Computed properties of Zr6AgGa (Pm-3)

The starting structure is a calculated one from the Alexandria database (agm003766380).

r2SCAN: meta-GGA DFT (our DFT code), gave the structure
HSE06: hybrid DFT (our DFT code), at the r2SCAN geometry
PBEsol: plane-wave DFT (our DFT code), relaxed for itself

Computing times, on virtual CPUs of a shared AMD EPYC server
Method | k-points | One run
r2SCAN (our DFT code) | 7×7×7 | 46 s on 1 CPU
PBEsol (our DFT code) | 7×7×7 | 18 s on 1 CPU
TM (VASP) | 7×7×7 | not given
rSCAN (GPAW) | 7×7×7 | not given
HSE06 (our DFT code) | 6×6×6 | 31 s on 6 CPUs
One run is the wall time to compute the 8-atom cell from scratch, at fixed geometry with those k-points, plus any analysis of its bands, orbitals and charges, which differs between methods.

The resistivity is only the part that phonons cause in a perfect, ordered crystal, by the Boltzmann equation with harmonic phonons and no thermal expansion. In tests, half of 74 compounds measured 1.1 to 2 times r2SCAN's value, or 1.2 to 2.1 times PBEsol's, in part from their defects. A quarter measured more, carbides often several times as much, and a few about a third less than was computed. HSE06 tends to make a metal's bands too wide and its moments too large, so a GGA is often nearer to measurement. The density of states is a broadened average over interpolated bands, and can be 20% or more from the value at the Fermi level itself.

Property | r2SCAN | HSE06 | PBEsol
Formation energy (eV/atom) | −0.194 | n/a | −0.227
Volume per atom (Å³) | 20.97 | n/a | 20.21
Resistivity from phonons at 300 K (mean over directions), in μΩ cm | 56.9 | n/a | 47.6
Bulk modulus (GPa) | n/a | n/a | 112
Density of states at E_F (states/eV per atom) | 0.92 | 0.84 | 0.91

It has no band gap in r2SCAN, and the states at the Fermi level are mainly Zr d. It has none in HSE06 either.

At 0 K, r2SCAN finds no imaginary vibration in a supercell of 64 atoms.

The crystal is cubic (Pm-3). Its primitive cell in POSCAR format:
Zr6AgGa
1.0
5.5154 0 0
0 5.5154 0
0 0 5.5154
Ga Zr Ag
1 6 1
Direct
0.5 0.5 0.5
0.25 0 0.5
0.75 0 0.5
0.5 0.25 0
0.5 0.75 0
0 0.5 0.25
0 0.5 0.75
0 0 0